Relaxed structures: TiSiC2

A uniaxial stress strained TiSiC2 along [1-100]. Positive strain is tensile. Indices refer to the conventional cell of the ordered crystal (P3m1). The atoms and the rest of the lattice relaxed, so that the only stress is the imposed one.

TiSiC2 (P3m1), relaxed in PBE (SIESTA):
{"group": "P3m1", "cell": {"a": 3.263, "c": 5.18}, "sites": [["C", "1a", 0, 0, 0.3662], ["C", "1c", "2/3", "1/3", 0.8976], ["Si", "1a", 0, 0, 0.9987], ["Ti", "1c", "2/3", "1/3", 0.4876]]}

TiSiC2 (P3m1), -1% uniaxial strain along [1-100], relaxed in r2SCAN (VASP):
{"group": "Cm", "cell": {"a": 5.551, "b": 3.243, "c": 5.163, "beta": 90.06}, "sites": [["C", "2a", 0.1677, 0.5, 0.6372], ["C", "2a", 0.3328, 0, 0.1013], ["Si", "2a", 0.1667, 0.5, 0.0006], ["Ti", "2a", 0.3328, 0, 0.5109]]}

TiSiC2 (P3m1), -1% uniaxial strain along [1-100], relaxed in PBEsol (Quantum ESPRESSO):
{"group": "Cm", "cell": {"a": 5.558, "b": 3.247, "c": 5.073, "beta": 90.06}, "sites": [["C", "2a", 0.1677, 0.5, 0.6326], ["C", "2a", 0.3327, 0, 0.0993], ["Si", "2a", 0.1668, 0.5, 0.0031], ["Ti", "2a", 0.3328, 0, 0.515]]}

TiSiC2 (P3m1), -1% uniaxial strain along [1-100], relaxed in PBE (SIESTA):
{"group": "Cm", "cell": {"a": 5.595, "b": 3.27, "c": 5.202, "beta": 90.07}, "sites": [["C", "2a", 0.1677, 0.5, 0.635], ["C", "2a", 0.3328, 0, 0.1029], ["Si", "2a", 0.1668, 0.5, 0.0011], ["Ti", "2a", 0.3327, 0, 0.511]]}

TiSiC2 (P3m1), +1% uniaxial strain along [1-100], relaxed in r2SCAN (VASP):
{"group": "Cm", "cell": {"a": 5.663, "b": 3.232, "c": 5.119, "beta": 90.05}, "sites": [["C", "2a", 0.1662, 0.5, 0.1004], ["C", "2a", 0.3343, 0, 0.6348], ["Si", "2a", 0.3333, 0, 0.001], ["Ti", "2a", 0.1662, 0.5, 0.5138]]}

TiSiC2 (P3m1), +1% uniaxial strain along [1-100], relaxed in PBEsol (Quantum ESPRESSO):
{"group": "Cm", "cell": {"a": 5.67, "b": 3.237, "c": 5.011, "beta": 90.05}, "sites": [["C", "2a", 0.166, 0.5, 0.0976], ["C", "2a", 0.3344, 0, 0.6293], ["Si", "2a", 0.3334, 0, 0.0042], ["Ti", "2a", 0.1662, 0.5, 0.519]]}

TiSiC2 (P3m1), +1% uniaxial strain along [1-100], relaxed in PBE (SIESTA):
{"group": "Cm", "cell": {"a": 5.708, "b": 3.258, "c": 5.156, "beta": 90.06}, "sites": [["C", "2a", 0.1661, 0.5, 0.1019], ["C", "2a", 0.3343, 0, 0.6325], ["Si", "2a", 0.3334, 0, 0.0016], ["Ti", "2a", 0.1662, 0.5, 0.514]]}

TiSiC2 (P3m1), +2% uniaxial strain along [1-100], relaxed in r2SCAN (VASP):
{"group": "Cm", "cell": {"a": 5.719, "b": 3.227, "c": 5.094, "beta": 90.09}, "sites": [["C", "2a", 0.1657, 0.5, 0.0999], ["C", "2a", 0.3352, 0, 0.6334], ["Si", "2a", 0.3333, 0, 0.0013], ["Ti", "2a", 0.1658, 0.5, 0.5155]]}

TiSiC2 (P3m1), +2% uniaxial strain along [1-100], relaxed in PBEsol (Quantum ESPRESSO):
{"group": "Cm", "cell": {"a": 5.727, "b": 3.233, "c": 4.976, "beta": 90.08}, "sites": [["C", "2a", 0.1655, 0.5, 0.0965], ["C", "2a", 0.3353, 0, 0.6274], ["Si", "2a", 0.3334, 0, 0.0048], ["Ti", "2a", 0.1658, 0.5, 0.5213]]}

TiSiC2 (P3m1), +2% uniaxial strain along [1-100], relaxed in PBE (SIESTA):
{"group": "Cm", "cell": {"a": 5.764, "b": 3.253, "c": 5.13, "beta": 90.11}, "sites": [["C", "2a", 0.1656, 0.5, 0.1014], ["C", "2a", 0.3353, 0, 0.631], ["Si", "2a", 0.3334, 0, 0.0019], ["Ti", "2a", 0.1658, 0.5, 0.5157]]}

TiSiC2 (P3m1), +2% uniaxial strain along [1-100], other dimensions held, relaxed in r2SCAN (VASP):
{"group": "Cm", "cell": {"a": 5.719, "b": 3.237, "c": 5.142, "beta": 90.0}, "sites": [["C", "2a", 0.1658, 0.5, 0.1008], ["C", "2a", 0.335, 0, 0.6346], ["Si", "2a", 0.3332, 0, 0.0005], ["Ti", "2a", 0.166, 0.5, 0.5141]]}

TiSiC2 (P3m1), +2% uniaxial strain along [1-100], other dimensions held, relaxed in PBEsol (Quantum ESPRESSO):
{"group": "Cm", "cell": {"a": 5.727, "b": 3.241, "c": 5.044, "beta": 90.0}, "sites": [["C", "2a", 0.1656, 0.5, 0.0981], ["C", "2a", 0.335, 0, 0.6295], ["Si", "2a", 0.3334, 0, 0.0034], ["Ti", "2a", 0.166, 0.5, 0.5189]]}

TiSiC2 (P3m1), +2% uniaxial strain along [1-100], other dimensions held, relaxed in PBE (SIESTA):
{"group": "Cm", "cell": {"a": 5.764, "b": 3.263, "c": 5.182, "beta": 90.0}, "sites": [["C", "2a", 0.1657, 0.5, 0.1023], ["C", "2a", 0.335, 0, 0.6324], ["Si", "2a", 0.3334, 0, 0.0011], ["Ti", "2a", 0.166, 0.5, 0.5142]]}
